Relaxed structures: Ca3Zn4

Films of Ca3Zn4 with (010) faces were cut to different thicknesses. Each has the bulk's composition, and bare surfaces. The in-plane lattice was held at the bulk's, and all atoms relaxed.

Ca3Zn4 (Immm), relaxed in r2SCAN+rVV10:
{"group": "Immm", "cell": {"a": 3.97, "b": 4.39, "c": 19.179}, "sites": [["Ca", "2a", 0, 0, 0], ["Ca", "4j", 0, 0.5, 0.1873], ["Zn", "4i", 0, 0, 0.4347], ["Zn", "4j", 0, 0.5, 0.3657]]}

The (010) surface of Ca3Zn4 (Immm), 4.4 Å film, relaxed in r2SCAN:
14
Lattice="4.0222 0 0 0 19.1949 0 0 0 15.2107" pbc="T T F"
Zn 2.011 1.258 6.39
Ca 4.022 3.703 6.36
Ca 4.022 15.492 6.36
Zn 2.011 17.937 6.39
Zn 4.021 6.941 6.781
Ca 2.01 9.597 6.802
Zn 4.021 12.254 6.781
Ca 4.022 0 8.409
Zn 2.01 2.656 8.43
Zn 2.01 16.539 8.43
Zn 4.021 8.34 8.821
Zn 4.021 10.855 8.821
Ca 2.01 5.895 8.851
Ca 2.01 13.3 8.851

The (010) surface of Ca3Zn4 (Immm), 4.4 Å film, relaxed in PBEsol:
14
Lattice="3.9121 0 0 0 19.087 0 0 0 15.2107" pbc="T T F"
Zn 1.956 1.253 6.374
Ca 0 3.694 6.374
Ca 0 15.393 6.374
Zn 1.956 17.834 6.374
Zn 3.91 6.904 6.758
Ca 1.954 9.544 6.814
Zn 3.91 12.183 6.758
Ca 0 0 8.397
Zn 1.956 2.64 8.453
Zn 1.956 16.447 8.453
Ca 1.954 5.85 8.836
Zn 3.91 8.291 8.836
Zn 3.91 10.796 8.836
Ca 1.954 13.237 8.836

The (010) surface of Ca3Zn4 (Immm), 4.4 Å film, relaxed in r2SCAN+rVV10:
14
Lattice="3.9697 0 0 0 19.1748 0 0 0 15.2107" pbc="T T F"
Ca 3.969 3.706 6.349
Ca 3.969 15.469 6.349
Zn 1.984 1.253 6.394
Zn 1.984 17.922 6.394
Zn 3.968 6.934 6.781
Ca 1.983 9.587 6.784
Zn 3.968 12.241 6.781
Ca 3.969 0 8.427
Zn 1.984 2.654 8.43
Zn 1.984 16.521 8.43
Zn 3.968 8.335 8.817
Zn 3.968 10.84 8.817
Ca 1.984 5.882 8.862
Ca 1.984 13.293 8.862

The (010) surface of Ca3Zn4 (Immm), 6.6 Å film, relaxed in r2SCAN:
21
Lattice="4.0222 0 0 0 19.1949 0 0 0 17.4213" pbc="T T F"
Ca 4.021 3.653 6.487
Ca 4.021 15.542 6.487
Zn 2.01 1.255 6.649
Zn 4.021 6.939 6.573
Ca 2.01 9.597 6.62
Zn 4.021 12.255 6.573
Zn 2.01 17.94 6.649
Ca 4.021 0 8.711
Zn 2.01 2.75 8.711
Ca 2.01 5.986 8.711
Zn 4.021 8.355 8.711
Zn 4.021 10.84 8.711
Ca 2.01 13.209 8.711
Zn 2.01 16.445 8.711
Zn 2.01 1.255 10.772
Zn 4.021 6.939 10.849
Ca 2.01 9.597 10.801
Zn 4.021 12.255 10.849
Zn 2.01 17.94 10.772
Ca 4.021 3.653 10.934
Ca 4.021 15.542 10.934

The (010) surface of Ca3Zn4 (Immm), 6.6 Å film, relaxed in PBEsol:
21
Lattice="3.9121 0 0 0 19.087 0 0 0 17.4213" pbc="T T F"
Ca 3.911 3.649 6.489
Ca 3.911 15.438 6.489
Zn 1.955 1.25 6.642
Zn 3.911 6.886 6.569
Ca 1.955 9.544 6.633
Zn 3.911 12.201 6.569
Zn 1.955 17.838 6.642
Ca 3.911 0 8.711
Zn 1.955 2.739 8.711
Ca 1.955 5.935 8.711
Zn 3.911 8.309 8.711
Zn 3.911 10.778 8.711
Ca 1.955 13.152 8.711
Zn 1.955 16.348 8.711
Zn 1.955 1.25 10.779
Ca 1.955 9.544 10.788
Zn 1.955 17.838 10.779
Ca 3.911 3.649 10.933
Zn 3.911 6.886 10.852
Zn 3.911 12.201 10.852
Ca 3.911 15.438 10.933

The (010) surface of Ca3Zn4 (Immm), 6.6 Å film, relaxed in r2SCAN+rVV10:
21
Lattice="3.9697 0 0 0 19.1748 0 0 0 17.4213" pbc="T T F"
Ca 3.968 3.655 6.472
Ca 3.968 15.52 6.472
Zn 3.968 6.925 6.579
Ca 1.983 9.587 6.614
Zn 3.968 12.25 6.579
Zn 1.983 1.251 6.652
Zn 1.983 17.924 6.652
Ca 3.968 0 8.711
Zn 1.983 2.742 8.711
Ca 1.983 5.97 8.711
Zn 3.968 8.35 8.711
Zn 3.968 10.824 8.711
Ca 1.983 13.205 8.711
Zn 1.983 16.433 8.711
Zn 1.983 1.251 10.77
Zn 3.968 6.925 10.842
Ca 1.983 9.587 10.807
Zn 3.968 12.25 10.842
Zn 1.983 17.924 10.77
Ca 3.968 3.655 10.949
Ca 3.968 15.52 10.949

The (010) surface of Ca3Zn4 (Immm), 8.8 Å film, relaxed in r2SCAN:
28
Lattice="4.0222 0 0 0 19.1949 0 0 0 19.632" pbc="T T F"
Zn 2.009 1.253 6.519
Ca 4.02 3.74 6.453
Ca 4.02 15.455 6.453
Zn 2.009 17.942 6.519
Zn 4.02 6.979 6.762
Zn 4.02 12.216 6.762
Ca 2.009 9.597 6.875
Ca 4.02 0 8.568
Zn 2.009 2.749 8.55
Zn 2.009 16.445 8.55
Ca 2.009 6.003 8.835
Ca 2.009 13.192 8.835
Zn 4.02 8.347 8.978
Zn 4.02 10.848 8.978
Zn 2.009 1.251 10.654
Zn 2.009 17.944 10.654
Ca 4.02 3.594 10.797
Ca 4.02 15.6 10.797
Zn 4.02 6.848 11.082
Ca 2.009 9.597 11.064
Zn 4.02 12.347 11.082
Ca 4.02 0 12.757
Zn 2.009 2.619 12.87
Zn 2.009 16.576 12.87
Zn 4.02 8.344 13.113
Zn 4.02 10.851 13.113
Ca 2.009 5.858 13.179
Ca 2.009 13.337 13.179

The (010) surface of Ca3Zn4 (Immm), 8.8 Å film, relaxed in PBEsol:
28
Lattice="3.9121 0 0 0 19.087 0 0 0 19.632" pbc="T T F"
Zn 1.954 1.25 6.52
Ca 3.91 3.73 6.463
Ca 3.91 15.357 6.463
Zn 1.954 17.837 6.52
Zn 3.91 6.938 6.739
Zn 3.91 12.149 6.739
Ca 1.954 9.544 6.865
Ca 3.91 0 8.586
Zn 1.954 2.736 8.568
Zn 1.954 16.351 8.568
Ca 1.954 5.952 8.821
Ca 1.954 13.136 8.821
Zn 3.91 8.297 8.962
Zn 3.91 10.79 8.962
Zn 1.954 1.247 10.67
Zn 1.954 17.84 10.67
Ca 3.91 3.592 10.811
Ca 3.91 15.495 10.811
Ca 1.954 9.544 11.046
Zn 3.91 6.808 11.064
Zn 3.91 12.279 11.064
Ca 3.91 0 12.767
Zn 1.954 2.605 12.893
Zn 1.954 16.482 12.893
Zn 3.91 8.294 13.112
Zn 3.91 10.793 13.112
Ca 1.954 5.814 13.169
Ca 1.954 13.273 13.169

The (010) surface of Ca3Zn4 (Immm), 8.8 Å film, relaxed in r2SCAN+rVV10:
28
Lattice="3.9697 0 0 0 19.1748 0 0 0 19.632" pbc="T T F"
Ca 3.968 3.749 6.443
Ca 3.968 15.426 6.443
Zn 1.983 1.252 6.521
Zn 1.983 17.923 6.521
Zn 3.968 6.975 6.767
Zn 3.968 12.2 6.767
Ca 1.983 9.587 6.868
Ca 3.968 0 8.57
Zn 1.983 2.745 8.55
Zn 1.983 16.43 8.55
Ca 1.983 5.99 8.837
Ca 1.983 13.185 8.837
Zn 3.968 8.339 8.98
Zn 3.968 10.835 8.98
Zn 1.983 1.248 10.652
Zn 1.983 17.927 10.652
Ca 3.968 3.597 10.795
Ca 3.968 15.577 10.795
Zn 3.968 6.842 11.082
Ca 1.983 9.587 11.062
Zn 3.968 12.333 11.082
Ca 3.968 0 12.764
Zn 1.983 2.612 12.865
Zn 1.983 16.562 12.865
Zn 3.968 8.336 13.111
Zn 3.968 10.839 13.111
Ca 1.983 5.838 13.189
Ca 1.983 13.337 13.189

The (010) surface of Ca3Zn4 (Immm), 11.1 Å film, relaxed in r2SCAN:
35
Lattice="4.0222 0 0 0 19.1949 0 0 0 21.8427" pbc="T T F"
Ca 4.02 3.668 6.536
Ca 4.02 15.527 6.536
Zn 4.02 6.932 6.639
Zn 4.02 12.263 6.639
Zn 2.009 1.237 6.698
Ca 2.009 9.597 6.692
Zn 2.009 17.958 6.698
Zn 2.009 2.7 8.716
Zn 2.009 16.495 8.716
Ca 4.02 0 8.835
Ca 2.009 5.994 8.775
Zn 4.02 8.349 8.759
Zn 4.02 10.846 8.759
Ca 2.009 13.2 8.775
Zn 2.009 1.28 10.921
Ca 4.02 3.613 10.921
Zn 4.02 6.977 10.921
Ca 2.009 9.597 10.921
Zn 4.02 12.218 10.921
Ca 4.02 15.581 10.921
Zn 2.009 17.915 10.921
Ca 4.02 0 13.008
Zn 2.009 2.7 13.126
Ca 2.009 5.994 13.068
Zn 4.02 8.349 13.084
Zn 4.02 10.846 13.084
Ca 2.009 13.2 13.068
Zn 2.009 16.495 13.126
Zn 2.009 1.237 15.144
Zn 2.009 17.958 15.144
Zn 4.02 6.932 15.204
Ca 2.009 9.597 15.151
Zn 4.02 12.263 15.204
Ca 4.02 3.668 15.307
Ca 4.02 15.527 15.307

The (010) surface of Ca3Zn4 (Immm), 11.1 Å film, relaxed in PBEsol:
35
Lattice="3.9121 0 0 0 19.087 0 0 0 21.8427" pbc="T T F"
Ca 3.91 3.664 6.543
Ca 3.91 15.423 6.543
Zn 3.91 6.896 6.632
Zn 3.91 12.191 6.632
Zn 1.954 1.235 6.689
Ca 1.954 9.544 6.702
Zn 1.954 17.852 6.689
Zn 1.954 2.688 8.721
Zn 1.954 16.399 8.721
Ca 3.91 0 8.837
Ca 1.954 5.945 8.778
Zn 3.91 8.302 8.768
Zn 3.91 10.785 8.768
Ca 1.954 13.142 8.778
Zn 1.954 1.273 10.921
Ca 3.91 3.607 10.921
Zn 3.91 6.929 10.921
Ca 1.954 9.544 10.921
Zn 3.91 12.158 10.921
Ca 3.91 15.48 10.921
Zn 1.954 17.814 10.921
Ca 3.91 0 13.005
Zn 1.954 2.688 13.121
Ca 1.954 5.945 13.065
Zn 3.91 8.302 13.075
Zn 3.91 10.785 13.075
Ca 1.954 13.142 13.065
Zn 1.954 16.399 13.121
Ca 1.954 9.544 15.14
Zn 1.954 1.235 15.153
Zn 3.91 6.896 15.21
Zn 3.91 12.191 15.21
Zn 1.954 17.852 15.153
Ca 3.91 3.664 15.299
Ca 3.91 15.423 15.299

The (010) surface of Ca3Zn4 (Immm), 11.1 Å film, relaxed in r2SCAN+rVV10:
35
Lattice="3.9697 0 0 0 19.1748 0 0 0 21.8427" pbc="T T F"
Ca 3.968 3.671 6.525
Ca 3.968 15.504 6.525
Zn 3.968 6.928 6.646
Zn 3.968 12.247 6.646
Zn 1.983 1.234 6.703
Ca 1.983 9.587 6.688
Zn 1.983 17.941 6.703
Zn 1.983 2.694 8.717
Zn 1.983 16.481 8.717
Ca 3.968 0 8.839
Ca 1.983 5.981 8.781
Zn 3.968 8.343 8.763
Zn 3.968 10.831 8.763
Ca 1.983 13.194 8.781
Zn 1.983 1.277 10.921
Ca 3.968 3.613 10.921
Zn 3.968 6.973 10.921
Ca 1.983 9.587 10.921
Zn 3.968 12.202 10.921
Ca 3.968 15.562 10.921
Zn 1.983 17.897 10.921
Ca 3.968 0 13.003
Zn 1.983 2.694 13.125
Ca 1.983 5.981 13.062
Zn 3.968 8.343 13.08
Zn 3.968 10.831 13.08
Ca 1.983 13.194 13.062
Zn 1.983 16.481 13.125
Zn 1.983 1.234 15.139
Zn 1.983 17.941 15.139
Zn 3.968 6.928 15.197
Ca 1.983 9.587 15.155
Zn 3.968 12.247 15.197
Ca 3.968 3.671 15.318
Ca 3.968 15.504 15.318
